Crystal record: MgHgTe2 (P4/mmm)

This crystal was built from PbS (R3m) by replacing 50% of the Pb by Hg in an ordered pattern, then replacing S by Te, then replacing Pb by Mg.

How was it computed?
PBEsol: plane-wave DFT (GPAW), gave the structure
PET-MAD-S 1.6: machine-learned potential, relaxed for itself

Computing times, on virtual CPUs of a shared server
Method | k-points | Work | Runs | Total CPU time
PBEsol (GPAW) | 9×9×7 | 6 cells of 4 atoms, relaxed | 40 | 1.8 h
This crystal was computed as one of a series. A total includes any relaxation, mostly from another method's geometry, and further runs for band edges, spin states, other properties or references, whose cells and meshes can differ.

A machine-learned potential finds that this structure, once disturbed, distorts and gains at least 8 meV per atom. In a related crystal, the mean Fermi velocity still moved on a denser k-mesh. The Fermi velocity is from interpolated bands, which at times puts it 10 to 20% too low. The density of states is a broadened average over interpolated bands, and can be 20% or more from the value at the Fermi level itself.

Where are the atoms?
data_MgHgTe2
_symmetry_space_group_name_H-M 'P4/mmm'
_symmetry_Int_Tables_number 123
_cell_length_a 4.223
_cell_length_b 4.223
_cell_length_c 5.968
_cell_angle_alpha 90
_cell_angle_beta 90
_cell_angle_gamma 90
loop_
_atom_site_label
_atom_site_fract_x
_atom_site_fract_y
_atom_site_fract_z
Te1 0 0 0.5
Te2 0.5 0.5 0
Mg1 0 0 0
Hg1 0.5 0.5 0.5

What is known of its stability?
At 0 K, PET-MAD-S 1.6 finds a vibration that is very soft or unstable.

What does the calculation predict?
Formation energy (eV/atom): PBEsol gives −0.432, PET-MAD-S 1.6 gives −0.523
Volume per atom (Å³): PBEsol gives 26.61, PET-MAD-S 1.6 gives 27.59
Bulk modulus (GPa): PET-MAD-S 1.6 gives 50
Density of states at E_F (states/eV per atom): PBEsol gives 0.34
Shear modulus (GPa): PET-MAD-S 1.6 gives 25
Debye temperature from elasticity (K): PET-MAD-S 1.6 gives 206
Mean Fermi velocity (10⁵ m/s): PBEsol gives 7.0

It has no band gap in PBEsol, and the states at the Fermi level are mainly Te p.